Relaxed structures: InAl3Sb4

The amount of Si in InAl3Sb4 was varied, by putting it in place of one Sb atom (site 1 of 4) in cells of 32 and 8 atoms. In each cell the atoms and the lattice relaxed.

Si substituting for Sb (site 1 of 4) in InAl3Sb4 (R3m), 6.25% Si, relaxed in r2SCAN (VASP):
{"group": "R3m", "cell": {"a": 8.808, "c": 43.407}, "sites": [["Al", "3a", 0, 0, 0.249], ["Al", "3a", 0, 0, 0.4999], ["Al", "3a", 0, 0, 0.7482], ["Al", "9b", 0.0001, 0.5001, 0.4996], ["Al", "9b", 0.0008, 0.5004, 0.2482], ["Al", "9b", 0.0013, 0.5007, 0.7517], ["In", "3a", 0, 0, 0], ["In", "9b", 0.1797, 0.3593, 0.3339], ["Sb", "3a", 0, 0, 0.1869], ["Sb", "3a", 0, 0, 0.4383], ["Sb", "3a", 0, 0, 0.9349], ["Sb", "9b", 0.0031, 0.5016, 0.4379], ["Sb", "9b", 0.1668, 0.3336, 0.5199], ["Sb", "9b", 0.1672, 0.3343, 0.2687], ["Sb", "9b", 0.1698, 0.3395, 0.0237], ["Si", "3a", 0, 0, 0.6918]]}

Si substituting for Sb (site 1 of 4) in InAl3Sb4 (R3m), 6.25% Si, relaxed in PBEsol (VASP):
{"group": "R3m", "cell": {"a": 8.781, "c": 43.257}, "sites": [["Al", "3a", 0, 0, 0.2482], ["Al", "3a", 0, 0, 0.7491], ["Al", "3a", 0, 0, 0.9999], ["Al", "9b", 0.0006, 0.5003, 0.7483], ["Al", "9b", 0.0013, 0.5007, 0.2516], ["Al", "9b", 0.1667, 0.3333, 0.333], ["In", "3a", 0, 0, 0.5002], ["In", "9b", 0.1798, 0.3596, 0.8338], ["Sb", "3a", 0, 0, 0.4351], ["Sb", "3a", 0, 0, 0.687], ["Sb", "3a", 0, 0, 0.9383], ["Sb", "9b", 0.0033, 0.5017, 0.9379], ["Sb", "9b", 0.1668, 0.3337, 0.0199], ["Sb", "9b", 0.1672, 0.3343, 0.7688], ["Sb", "9b", 0.1701, 0.3403, 0.5235], ["Si", "3a", 0, 0, 0.1916]]}

Si substituting for Sb (site 1 of 4) in InAl3Sb4 (R3m), 25% Si, relaxed in r2SCAN (VASP):
8
Lattice="-2.1695 3.7577 0 2.1695 3.7577 0 -2.1695 -1.2526 -14.2871" pbc="T T T"
Sb 0 2.505 -11.593
Al -2.17 3.758 -10.689
Sb -2.17 3.758 -7.999
Al 0 5.01 -7.087
Sb 0 5.01 -4.415
Al 0 2.505 -3.459
Si 0 2.505 -1.016
In -2.17 3.758 -0.174

Si substituting for Sb (site 1 of 4) in InAl3Sb4 (R3m), 25% Si, relaxed in PBEsol (VASP):
8
Lattice="-2.1632 3.7467 0 2.1632 3.7467 0 -2.1632 -1.2489 -14.2257" pbc="T T T"
Sb 0 2.498 -11.561
Al -2.163 3.747 -10.651
Sb -2.163 3.747 -7.969
Al 0 4.996 -7.055
Sb 0 4.996 -4.389
Al 0 2.498 -3.433
Si 0 2.498 -0.992
In -2.163 3.747 -0.184
